Computed properties of SrCaBeP2 (Cmc21)

This crystal was derived from SrCaMgP2 (Cmc21) by replacing Mg by Be.

How was it computed?
The geometry is from r2SCAN (500 eV cutoff) under symmetry constraints. Single-point runs followed with the hybrid HSE06.

Computing times, on virtual CPUs of a shared AMD EPYC server
Method | k-points | One run
r2SCAN | 6×4×6 | 57 s on 1 CPU
r2SCAN+D3(BJ) | 6×4×6 | 55 s on 1 CPU
HSE06 | 3×2×3 | 41 s on 1 CPU
One run is the wall time to compute the 10-atom cell from scratch, at fixed geometry with those k-points, plus any analysis of its bands, orbitals and charges, which differs between methods.

The formation energy's elemental references include orthorhombic P. For the thermal conductivity, force constants were fitted to randomly displaced supercells, with k-meshes of their own, for the phonons' Boltzmann equation with three-phonon, four-phonon and isotope scattering. The crystal is perfect, ordered and at its 0 K volume, and conduction and scattering by electrons are left out. With r2SCAN or PBEsol, half of about 90 measured crystals came within a fifth and nine in ten within a factor of 2, not counting the softest and most anharmonic, for which no value is given. Heat that tunnels between modes is added, by Wigner's formula. Where vibrations are sensitive to thermal motion, as here, PBEsol has typically come out a sixth too low. A random alloy can conduct several times less than an ordered one, and tens of times less if its masses differ widely. A learned potential lacks long-range dipole forces, and is typically 10 to 25% from DFT.

Where are the atoms?
The crystal is orthorhombic (Cmc21). Its primitive cell in POSCAR format:
SrCaBeP2
1.0
4.0242 0 0
0 0 6.9422
2.0121 -7.8438 0
Be P Ca Sr
2 4 2 2
Direct
0.4142 0.6598 0.1716
0.5858 0.1598 0.8284
0.1534 0.0908 0.6931
0.8466 0.5908 0.3069
0.4435 0.0155 0.1129
0.5565 0.5155 0.8871
0.0278 0.808 0.9444
0.9722 0.308 0.0556
0.2068 0.5025 0.5863
0.7932 0.0025 0.4137

What does the calculation predict?
Band gap (eV): r2SCAN gives 1.06, HSE06 gives 1.46
Formation energy (eV/atom): r2SCAN gives −1.093
Volume per atom (Å³): r2SCAN gives 21.91
Mean lattice thermal conductivity at 300 K (W/(m K)): r2SCAN gives 1.88

In r2SCAN the gap is indirect; the valence edge is mainly P p; the conduction edge is mainly Sr d and Ca d. PBEsol in a DFT program disagrees on the band gap, giving 0.59 eV.

What is known of its stability?
At 0 K, r2SCAN finds no imaginary vibration at the zone centre.